Relaxed structures: MnAl6

In MnAl6, one Mn atom in 4 was replaced by Fe, Cu or Re. All runs used one cell of 28 atoms, in which the atoms and the lattice relaxed.

MnAl6 (Cmcm), relaxed in BEEF-vdW (VASP):
{"group": "Cmcm", "cell": {"a": 7.52, "b": 6.455, "c": 8.796}, "sites": [["Al", "8e", 0.1741, 0, 0], ["Al", "8f", 0, 0.3589, 0.0998], ["Al", "8g", 0.1825, 0.2874, 0.75], ["Mn", "4c", 0, 0.0421, 0.25]]}

Fe substituting for Mn in MnAl6 (Cmcm), 1 in 4, relaxed in r2SCAN (our DFT code):
{"group": "Imm2", "cell": {"a": 7.461, "b": 17.438, "c": 6.399}, "sites": [["Al", "4c", 0.183, 0.5, 0.288], ["Al", "4c", 0.1833, 0, 0.2876], ["Al", "4d", 0, 0.0751, 0.6435], ["Al", "4d", 0, 0.1752, 0.3567], ["Al", "4d", 0, 0.3257, 0.3555], ["Al", "4d", 0, 0.4243, 0.6451], ["Al", "8e", 0.1742, 0.1247, 0.0005], ["Al", "8e", 0.1744, 0.3751, 0.0003], ["Al", "8e", 0.1831, 0.2506, 0.7117], ["Fe", "2b", 0, 0.5, 0.9581], ["Mn", "2a", 0, 0, 0.9595], ["Mn", "4d", 0, 0.25, 0.0397]]}

Fe substituting for Mn in MnAl6 (Cmcm), 1 in 4, relaxed in PBEsol (our DFT code):
{"group": "Imm2", "cell": {"a": 7.465, "b": 17.468, "c": 6.414}, "sites": [["Al", "4c", 0.1826, 0.5, 0.7131], ["Al", "4c", 0.1827, 0, 0.7134], ["Al", "4d", 0, 0.075, 0.3571], ["Al", "4d", 0, 0.1754, 0.6427], ["Al", "4d", 0, 0.3257, 0.6441], ["Al", "4d", 0, 0.4244, 0.3555], ["Al", "8e", 0.1741, 0.1247, 0.9994], ["Al", "8e", 0.1743, 0.3751, 0.9998], ["Al", "8e", 0.1827, 0.2505, 0.2872], ["Fe", "2b", 0, 0.5, 0.0429], ["Mn", "2a", 0, 0, 0.0417], ["Mn", "4d", 0, 0.25, 0.959]]}

Fe substituting for Mn in MnAl6 (Cmcm), 1 in 4, relaxed in BEEF-vdW (VASP):
{"group": "Imm2", "cell": {"a": 7.502, "b": 17.567, "c": 6.451}, "sites": [["Al", "4c", 0.1824, 0.5, 0.7119], ["Al", "4c", 0.1825, 0, 0.7126], ["Al", "4d", 0, 0.0751, 0.3577], ["Al", "4d", 0, 0.1754, 0.642], ["Al", "4d", 0, 0.3259, 0.6438], ["Al", "4d", 0, 0.4243, 0.3559], ["Al", "8e", 0.1748, 0.1247, 0.9993], ["Al", "8e", 0.1752, 0.3751, 0.9999], ["Al", "8e", 0.1825, 0.2505, 0.2882], ["Fe", "2b", 0, 0.5, 0.0419], ["Mn", "2a", 0, 0, 0.0412], ["Mn", "4d", 0, 0.25, 0.9597]]}

Fe substituting for Mn in MnAl6 (Cmcm), 1 in 4, relaxed in HSE06 (our DFT code):
{"group": "Imm2", "cell": {"a": 7.465, "b": 17.439, "c": 6.401}, "sites": [["Al", "4c", 0.183, 0, 0.2839], ["Al", "4c", 0.1832, 0.5, 0.285], ["Al", "4d", 0, 0.0747, 0.6422], ["Al", "4d", 0, 0.1759, 0.3583], ["Al", "4d", 0, 0.3258, 0.3558], ["Al", "4d", 0, 0.4246, 0.6444], ["Al", "8e", 0.1733, 0.1246, 0.0009], ["Al", "8e", 0.1737, 0.3751, 0], ["Al", "8e", 0.1831, 0.2506, 0.7152], ["Fe", "2b", 0, 0.5, 0.955], ["Mn", "2a", 0, 0, 0.9566], ["Mn", "4d", 0, 0.2499, 0.0426]]}

Cu substituting for Mn in MnAl6 (Cmcm), 1 in 4, relaxed in r2SCAN (our DFT code):
{"group": "Imm2", "cell": {"a": 7.434, "b": 17.49, "c": 6.478}, "sites": [["Al", "4c", 0.1788, 0, 0.7146], ["Al", "4c", 0.1866, 0.5, 0.6943], ["Al", "4d", 0, 0.0745, 0.3592], ["Al", "4d", 0, 0.1783, 0.6444], ["Al", "4d", 0, 0.3289, 0.6541], ["Al", "4d", 0, 0.4218, 0.3531], ["Al", "8e", 0.1748, 0.1249, 0.9981], ["Al", "8e", 0.1801, 0.3727, 0.0025], ["Al", "8e", 0.1811, 0.2513, 0.2924], ["Cu", "2b", 0, 0.5, 0.022], ["Mn", "2a", 0, 0, 0.0399], ["Mn", "4d", 0, 0.2501, 0.9631]]}

Cu substituting for Mn in MnAl6 (Cmcm), 1 in 4, relaxed in PBEsol (our DFT code):
{"group": "Imm2", "cell": {"a": 7.438, "b": 17.517, "c": 6.501}, "sites": [["Al", "4c", 0.1785, 0, 0.7155], ["Al", "4c", 0.1865, 0.5, 0.6952], ["Al", "4d", 0, 0.0745, 0.3598], ["Al", "4d", 0, 0.1786, 0.6438], ["Al", "4d", 0, 0.3293, 0.6542], ["Al", "4d", 0, 0.4221, 0.353], ["Al", "8e", 0.1748, 0.125, 0.9979], ["Al", "8e", 0.18, 0.3728, 0.0031], ["Al", "8e", 0.1809, 0.251, 0.2915], ["Cu", "2b", 0, 0.5, 0.0214], ["Mn", "2a", 0, 0, 0.0412], ["Mn", "4d", 0, 0.2502, 0.9624]]}

Cu substituting for Mn in MnAl6 (Cmcm), 1 in 4, relaxed in BEEF-vdW (VASP):
{"group": "Imm2", "cell": {"a": 7.475, "b": 17.625, "c": 6.538}, "sites": [["Al", "4c", 0.1784, 0, 0.2854], ["Al", "4c", 0.1863, 0.5, 0.3072], ["Al", "4d", 0, 0.0744, 0.6393], ["Al", "4d", 0, 0.1792, 0.3573], ["Al", "4d", 0, 0.3299, 0.3453], ["Al", "4d", 0, 0.4221, 0.6468], ["Al", "8e", 0.1754, 0.125, 0.0027], ["Al", "8e", 0.1807, 0.2509, 0.7074], ["Al", "8e", 0.181, 0.3727, 0.9956], ["Cu", "2b", 0, 0.5, 0.9813], ["Mn", "2a", 0, 0, 0.9595], ["Mn", "4d", 0, 0.2502, 0.0369]]}

Cu substituting for Mn in MnAl6 (Cmcm), 1 in 4, relaxed in HSE06 (our DFT code):
{"group": "Imm2", "cell": {"a": 7.442, "b": 17.484, "c": 6.515}, "sites": [["Al", "4c", 0.1777, 0, 0.7196], ["Al", "4c", 0.1884, 0.5, 0.6933], ["Al", "4d", 0, 0.0742, 0.3612], ["Al", "4d", 0, 0.18, 0.6431], ["Al", "4d", 0, 0.3303, 0.657], ["Al", "4d", 0, 0.4217, 0.354], ["Al", "8e", 0.174, 0.1251, 0.9967], ["Al", "8e", 0.18, 0.3724, 0.0052], ["Al", "8e", 0.1812, 0.2508, 0.2889], ["Cu", "2b", 0, 0.5, 0.0178], ["Mn", "2a", 0, 0, 0.0426], ["Mn", "4d", 0, 0.2499, 0.9597]]}

Re substituting for Mn in MnAl6 (Cmcm), 1 in 4, relaxed in r2SCAN (our DFT code):
{"group": "Imm2", "cell": {"a": 7.507, "b": 17.601, "c": 6.451}, "sites": [["Al", "4c", 0.1797, 0, 0.2844], ["Al", "4c", 0.1862, 0.5, 0.2969], ["Al", "4d", 0, 0.075, 0.6421], ["Al", "4d", 0, 0.1728, 0.3558], ["Al", "4d", 0, 0.3218, 0.3596], ["Al", "4d", 0, 0.4236, 0.6327], ["Al", "8e", 0.1731, 0.1258, 0.997], ["Al", "8e", 0.1748, 0.3725, 0.0026], ["Al", "8e", 0.1827, 0.2505, 0.7139], ["Mn", "2a", 0, 0, 0.9573], ["Mn", "4d", 0, 0.2492, 0.0426], ["Re", "2b", 0, 0.5, 0.9605]]}

Re substituting for Mn in MnAl6 (Cmcm), 1 in 4, relaxed in PBEsol (our DFT code):
{"group": "Imm2", "cell": {"a": 7.509, "b": 17.621, "c": 6.465}, "sites": [["Al", "4c", 0.1793, 0, 0.7163], ["Al", "4c", 0.1856, 0.5, 0.7041], ["Al", "4d", 0, 0.075, 0.3583], ["Al", "4d", 0, 0.1729, 0.6439], ["Al", "4d", 0, 0.3219, 0.6402], ["Al", "4d", 0, 0.4236, 0.368], ["Al", "8e", 0.1729, 0.1257, 0.0031], ["Al", "8e", 0.1747, 0.3724, 0.9971], ["Al", "8e", 0.1821, 0.2505, 0.2852], ["Mn", "2a", 0, 0, 0.0438], ["Mn", "4d", 0, 0.2492, 0.9562], ["Re", "2b", 0, 0.5, 0.0409]]}

Re substituting for Mn in MnAl6 (Cmcm), 1 in 4, relaxed in BEEF-vdW (VASP):
{"group": "Imm2", "cell": {"a": 7.547, "b": 17.717, "c": 6.501}, "sites": [["Al", "4c", 0.1791, 0, 0.2847], ["Al", "4c", 0.1853, 0.5, 0.2969], ["Al", "4d", 0, 0.075, 0.6412], ["Al", "4d", 0, 0.1727, 0.3565], ["Al", "4d", 0, 0.3218, 0.3606], ["Al", "4d", 0, 0.4237, 0.6313], ["Al", "8e", 0.1738, 0.1257, 0.9967], ["Al", "8e", 0.1755, 0.3724, 0.003], ["Al", "8e", 0.182, 0.2505, 0.714], ["Mn", "2a", 0, 0, 0.9568], ["Mn", "4d", 0, 0.2492, 0.0433], ["Re", "2b", 0, 0.5, 0.9595]]}

Re substituting for Mn in MnAl6 (Cmcm), 1 in 4, relaxed in HSE06 (our DFT code):
{"group": "Imm2", "cell": {"a": 7.515, "b": 17.585, "c": 6.461}, "sites": [["Al", "4c", 0.1792, 0, 0.7183], ["Al", "4c", 0.1862, 0.5, 0.7061], ["Al", "4d", 0, 0.0748, 0.3592], ["Al", "4d", 0, 0.1733, 0.6427], ["Al", "4d", 0, 0.3218, 0.6403], ["Al", "4d", 0, 0.4239, 0.3695], ["Al", "8e", 0.1721, 0.1258, 0.0027], ["Al", "8e", 0.1738, 0.3721, 0.9975], ["Al", "8e", 0.1825, 0.2503, 0.2828], ["Mn", "2a", 0, 0, 0.0456], ["Mn", "4d", 0, 0.249, 0.9541], ["Re", "2b", 0, 0.5, 0.0422]]}
